Ti2RuNi2Al5 (P4/mmm)

The starting structure is that of NiAl (Pm-3m), with 2/5 of the Ni replaced by Ti and 1/5 of the Ni replaced by Ru in one ordered arrangement.

How was it computed?
We optimised the atoms and lattice with plane-wave r2SCAN in our DFT code, keeping the symmetry. We then ran the hybrid HSE06 (our DFT code) on the result. For comparison we relaxed it with PBEsol (our DFT code).

Computing times, on virtual CPUs of a shared AMD EPYC server
Method | k-points | One run
r2SCAN (our DFT code) | 12×12×2 | 72 s on 1 CPU
r2SCAN (GPAW) | 12×12×2 | not given
PBEsol (our DFT code) | 12×12×2 | 45 s on 1 CPU
r2SCAN+rVV10 (our DFT code) | 12×12×2 | 50 s on 1 CPU
HSE06 (our DFT code) | 11×11×2 | 77 s on 4 CPUs
One run is the wall time to compute the 10-atom cell from scratch, at fixed geometry with those k-points, plus any analysis of its bands, orbitals and charges, which differs between methods.

The properties listed below are for a state with no moment on Ni. HSE06 tends to make a metal's bands too wide and its moments too large, so a GGA is often nearer to measurement. The density of states is a broadened average over interpolated bands, and can be 20% or more from the value at the Fermi level itself.

Where are the atoms?
The crystal is tetragonal (P4/mmm). Its primitive cell in extended XYZ format, in Å:
10
Lattice="2.9068 0 0 0 2.9068 0 0 0 16.3997" pbc="T T T"
Al 1.453 1.453 12.086
Al 1.453 1.453 14.93
Al 1.453 1.453 1.47
Al 1.453 1.453 4.314
Al 1.453 1.453 8.2
Ti 0 0 10.195
Ti 0 0 6.205
Ni 0 0 13.483
Ni 0 0 2.917
Ru 0 0 0

What does the calculation predict?
Formation energy (eV/atom): r2SCAN gives −0.601, PBEsol gives −0.563
Volume per atom (Å³): r2SCAN gives 13.86, PBEsol gives 13.72
Bulk modulus (GPa): PBEsol gives 146
Density of states at E_F (states/eV per atom): r2SCAN gives 0.58, HSE06 gives 0.40, PBEsol gives 0.64
Shear modulus (GPa): PBEsol gives 76
Debye temperature from elasticity (K): PBEsol gives 517

It has no band gap in r2SCAN. It has none in HSE06 either.

What is known of its stability?
At 0 K, PBEsol finds no imaginary vibration at the zone centre.